Relaxed structures: Sc2Pd5Al

One point defect at a time was put into Sc2Pd5Al: Pd vacancy (next to 2 Al, 6 Pd and 4 Sc); N interstitial. The perfect cell has 32 atoms. Its lattice was held, and the atoms relaxed.

A neutral Pd vacancy (next to 2 Al, 6 Pd and 4 Sc) in Sc2Pd5Al (Pbam), 32-atom cell, relaxed in r2SCAN:
{"group": "C2/m", "cell": {"a": 11.182, "b": 8.232, "c": 10.96, "beta": 90.0}, "sites": [["Al", "2c", 0, 0, 0.5], ["Al", "2d", 0, 0.5, 0.5], ["Al", "4i", 0.2498, 0.5, 0.0037], ["Pd", "2b", 0, 0.5, 0], ["Pd", "4i", 0.0391, 0.5, 0.7452], ["Pd", "4i", 0.042, 0, 0.7462], ["Pd", "4i", 0.2068, 0, 0.2457], ["Pd", "4i", 0.2082, 0.5, 0.242], ["Pd", "4i", 0.2498, 0.5, 0.4991], ["Pd", "8j", 0.0894, 0.25, 0.3935], ["Pd", "8j", 0.163, 0.2543, 0.8943], ["Sc", "8j", 0.0828, 0.2421, 0.1368], ["Sc", "8j", 0.1638, 0.2511, 0.6423]]}

A neutral Pd vacancy (next to 2 Al, 6 Pd and 4 Sc) in Sc2Pd5Al (Pbam), 32-atom cell, relaxed in PBEsol:
{"group": "C2/m", "cell": {"a": 11.096, "b": 8.171, "c": 10.896, "beta": 90.0}, "sites": [["Al", "2c", 0, 0, 0.5], ["Al", "2d", 0, 0.5, 0.5], ["Al", "4i", 0.249, 0, 0.9953], ["Pd", "2b", 0, 0.5, 0], ["Pd", "4i", 0.0387, 0.5, 0.7462], ["Pd", "4i", 0.0419, 0, 0.7472], ["Pd", "4i", 0.2073, 0, 0.2468], ["Pd", "4i", 0.2085, 0.5, 0.2432], ["Pd", "4i", 0.2499, 0.5, 0.499], ["Pd", "8j", 0.0899, 0.2499, 0.3925], ["Pd", "8j", 0.1632, 0.2554, 0.8932], ["Sc", "8j", 0.0829, 0.2417, 0.1363], ["Sc", "8j", 0.1633, 0.2512, 0.642]]}

A neutral N interstitial in Sc2Pd5Al (Pbam), 32-atom cell, relaxed in r2SCAN:
33
Lattice="-5.5909 0 -4.1159 5.5909 0 -4.1159 0 -10.96 0" pbc="T T T"
Pd 2.374 -8.34 -6.174
Pd -0.464 -8.192 -6.174
Pd -2.482 -5.731 -6.174
Al 0.039 -5.525 -6.174
Pd 2.747 -5.503 -6.174
Pd 0.308 -2.848 -6.174
Pd -2.459 -2.622 -6.174
Pd -0.075 -0.024 -6.174
Al 2.739 -0.031 -6.174
Sc 3.809 -7.073 -4.178
Sc -3.88 -4.001 -4.181
Pd 1.681 -1.167 -4.15
Pd -1.814 -9.837 -4.112
Pd 3.777 -9.837 -4.119
Sc -4.637 -9.456 -4.099
Sc 0.954 -9.456 -4.133
Sc -1.782 -7.073 -4.054
Pd -4.553 -6.747 -4.095
Pd 1.038 -6.747 -4.137
Pd -1.105 -4.329 -4.094
Pd 4.485 -4.329 -4.138
Sc 1.711 -4.001 -4.051
Sc -1.091 -1.563 -4.116
Sc 4.5 -1.563 -4.116
Pd -3.91 -1.167 -4.082
Pd -0.083 -10.901 -2.058
Pd 2.363 -8.404 -2.058
Pd -0.394 -8.179 -2.058
Al -0.051 -5.536 -2.058
N 1.433 -4.381 -2.058
Pd -2.528 -2.697 -2.058
Pd 0.239 -2.568 -2.058
Al 2.701 -0.049 -2.058

A neutral N interstitial in Sc2Pd5Al (Pbam), 32-atom cell, relaxed in PBEsol:
33
Lattice="-5.548 0 -4.0857 5.548 0 -4.0857 0 -10.8963 0" pbc="T T T"
Pd 2.366 -8.282 -6.129
Pd -0.444 -8.152 -6.129
Pd -2.496 -5.692 -6.129
Al 0.03 -5.495 -6.129
Pd 2.732 -5.476 -6.129
Pd 0.29 -2.816 -6.129
Pd -2.459 -2.64 -6.129
Pd -0.073 -0.023 -6.129
Al 2.721 -0.031 -6.129
Pd -1.788 -9.771 -4.083
Pd 3.76 -9.771 -4.089
Sc -4.589 -9.404 -4.071
Sc 0.959 -9.404 -4.101
Sc 3.791 -7.03 -4.142
Pd -4.505 -6.71 -4.072
Pd 1.043 -6.71 -4.099
Pd -1.106 -4.299 -4.065
Pd 4.442 -4.299 -4.106
Sc -3.861 -3.977 -4.126
Sc -1.095 -1.553 -4.089
Sc 4.453 -1.553 -4.083
Pd -3.893 -1.17 -4.053
Pd 1.655 -1.17 -4.118
Sc -1.757 -7.03 -4.029
Sc 1.687 -3.977 -4.045
Pd -0.08 -10.846 -2.043
Pd 2.359 -8.348 -2.043
Pd -0.383 -8.144 -2.043
Al -0.039 -5.498 -2.043
N 1.445 -4.313 -2.043
Pd -2.519 -2.686 -2.043
Pd 0.219 -2.566 -2.043
Al 2.685 -0.056 -2.043
